Relaxed structures: VO2

The amount of Bi in strained VO2 was varied, by putting it in place of one V atom in cells of 24 and 12 atoms. In each cell the atoms and the lattice normal to the strained plane relaxed.

VO2 (P42/mnm), under +2.4% of biaxial strain in the (001) plane, spin-polarized, relaxed in PBE (VASP):
{"group": "P4_2/mnm", "cell": {"a": 4.696, "c": 2.805}, "sites": [["O", "4f", 0.1987, 0.8013, 0.5], ["V", "2a", 0, 0, 0]]}

Bi substituting for V in VO2 (P42/mnm), under +2.4% of biaxial strain in the (001) plane, 12.5% Bi, spin-polarized, relaxed in PBE (VASP):
{"group": "Imm2", "cell": {"a": 6.641, "b": 11.818, "c": 6.641}, "sites": [["Bi", "2a", 0, 0, 0.0065], ["O", "2a", 0, 0, 0.3322], ["O", "2a", 0, 0, 0.6721], ["O", "2b", 0, 0.5, 0.3219], ["O", "2b", 0, 0.5, 0.694], ["O", "4d", 0, 0.2377, 0.7002], ["O", "4d", 0, 0.2444, 0.2965], ["O", "8e", 0.1923, 0.3807, 0.998], ["O", "8e", 0.2161, 0.1526, 0.0024], ["V", "2b", 0, 0.5, 0.9673], ["V", "4d", 0, 0.1292, 0.5086], ["V", "4d", 0, 0.2584, 0.012], ["V", "4d", 0, 0.3692, 0.4888]]}

Bi substituting for V in VO2 (P42/mnm), under +2.4% of biaxial strain in the (001) plane, 25% Bi, spin-polarized, relaxed in PBE (VASP):
{"group": "Immm", "cell": {"a": 6.196, "b": 6.641, "c": 6.641}, "sites": [["Bi", "2a", 0, 0, 0], ["O", "4g", 0, 0.3306, 0], ["O", "4h", 0, 0.1914, 0.5], ["O", "8m", 0.2107, 0.5, 0.2924], ["V", "2b", 0, 0.5, 0.5], ["V", "4f", 0.2488, 0.5, 0]]}
